Relaxed structures: TaNbC2

A uniaxial stress strained TaNbC2 along [001]. Positive strain is tensile. Indices refer to the conventional cell of the ordered crystal (Cm). On the cubic axes of the simpler crystal in which Nb and Ta aren't told apart, [001] is of the type <211>. The atoms and the rest of the lattice relaxed, so that the only stress is the imposed one.

TaNbC2 (Cm), relaxed in PBEsol:
{"group": "Cm", "cell": {"a": 16.333, "b": 3.144, "c": 5.442, "beta": 109.45}, "sites": [["C", "2a", 0.0843, 0, 0.4179], ["C", "2a", 0.0845, 0.5, 0.9174], ["C", "2a", 0.2493, 0, 0.251], ["C", "2a", 0.2497, 0.5, 0.7481], ["C", "2a", 0.4159, 0.5, 0.5843], ["C", "2a", 0.4164, 0, 0.0813], ["Nb", "2a", 0.0001, 0, 0.0001], ["Nb", "2a", 0.3337, 0.5, 0.1672], ["Nb", "2a", 0.4996, 0, 0.4994], ["Ta", "2a", 0.1662, 0.5, 0.3326], ["Ta", "2a", 0.1668, 0, 0.8337], ["Ta", "2a", 0.3336, 0, 0.6669]]}

TaNbC2 (Cm), -1% uniaxial strain along [001], relaxed in PBEsol:
{"group": "Cm", "cell": {"a": 16.346, "b": 3.15, "c": 5.387, "beta": 109.06}, "sites": [["C", "2a", 0.0836, 0.5, 0.9186], ["C", "2a", 0.0841, 0, 0.4157], ["C", "2a", 0.2503, 0, 0.2518], ["C", "2a", 0.2507, 0.5, 0.7491], ["C", "2a", 0.4156, 0, 0.0826], ["C", "2a", 0.4157, 0.5, 0.5821], ["Nb", "2a", 0.0004, 0.5, 0.5006], ["Nb", "2a", 0.1663, 0, 0.8328], ["Nb", "2a", 0.4999, 0.5, 0.9998], ["Ta", "2a", 0.1664, 0.5, 0.3331], ["Ta", "2a", 0.3332, 0.5, 0.1663], ["Ta", "2a", 0.3338, 0, 0.6673]]}

TaNbC2 (Cm), -0.5% uniaxial strain along [001], relaxed in PBEsol:
{"group": "Cm", "cell": {"a": 16.339, "b": 3.147, "c": 5.414, "beta": 109.26}, "sites": [["C", "2a", 0.0843, 0, 0.4179], ["C", "2a", 0.0844, 0.5, 0.9174], ["C", "2a", 0.2493, 0, 0.2509], ["C", "2a", 0.2497, 0.5, 0.7481], ["C", "2a", 0.4159, 0.5, 0.5843], ["C", "2a", 0.4164, 0, 0.0813], ["Nb", "2a", 0.0001, 0, 0.0002], ["Nb", "2a", 0.3337, 0.5, 0.1672], ["Nb", "2a", 0.4996, 0, 0.4993], ["Ta", "2a", 0.1662, 0.5, 0.3326], ["Ta", "2a", 0.1668, 0, 0.8337], ["Ta", "2a", 0.3336, 0, 0.6669]]}

TaNbC2 (Cm), +0.5% uniaxial strain along [001], relaxed in PBEsol:
{"group": "Cm", "cell": {"a": 16.313, "b": 3.141, "c": 5.469, "beta": 109.51}, "sites": [["C", "2a", 0.0843, 0, 0.7507], ["C", "2a", 0.0845, 0.5, 0.2515], ["C", "2a", 0.2493, 0, 0.2475], ["C", "2a", 0.2497, 0.5, 0.7514], ["C", "2a", 0.4159, 0.5, 0.2474], ["C", "2a", 0.4164, 0, 0.7515], ["Nb", "2a", 0.0001, 0, 0.9999], ["Nb", "2a", 0.3338, 0.5, 0.5003], ["Nb", "2a", 0.4995, 0, 0.4998], ["Ta", "2a", 0.1662, 0.5, 0.9998], ["Ta", "2a", 0.1668, 0, 0.4999], ["Ta", "2a", 0.3336, 0, 0.0003]]}

TaNbC2 (Cm), +1% uniaxial strain along [001], relaxed in PBEsol:
{"group": "Cm", "cell": {"a": 16.292, "b": 3.138, "c": 5.496, "beta": 109.57}, "sites": [["C", "2a", 0.0843, 0, 0.7507], ["C", "2a", 0.0845, 0.5, 0.2515], ["C", "2a", 0.2493, 0, 0.2474], ["C", "2a", 0.2497, 0.5, 0.7514], ["C", "2a", 0.4159, 0.5, 0.2473], ["C", "2a", 0.4164, 0, 0.7516], ["Nb", "2a", 0.0001, 0, 0.9999], ["Nb", "2a", 0.3338, 0.5, 0.5003], ["Nb", "2a", 0.4995, 0, 0.4998], ["Ta", "2a", 0.1662, 0.5, 0.9999], ["Ta", "2a", 0.1668, 0, 0.4998], ["Ta", "2a", 0.3336, 0, 0.0003]]}

TaNbC2 (Cm), +1% uniaxial strain along [001], other dimensions held, relaxed in PBEsol:
{"group": "Cm", "cell": {"a": 16.351, "b": 3.144, "c": 5.496, "beta": 109.63}, "sites": [["C", "2a", 0.0843, 0, 0.418], ["C", "2a", 0.0845, 0.5, 0.9175], ["C", "2a", 0.2492, 0, 0.2511], ["C", "2a", 0.2497, 0.5, 0.7479], ["C", "2a", 0.4159, 0.5, 0.5844], ["C", "2a", 0.4164, 0, 0.0811], ["Nb", "2a", 0.0001, 0, 0.0001], ["Nb", "2a", 0.3338, 0.5, 0.1673], ["Nb", "2a", 0.4995, 0, 0.4993], ["Ta", "2a", 0.1662, 0.5, 0.3325], ["Ta", "2a", 0.1668, 0, 0.8337], ["Ta", "2a", 0.3336, 0, 0.667]]}
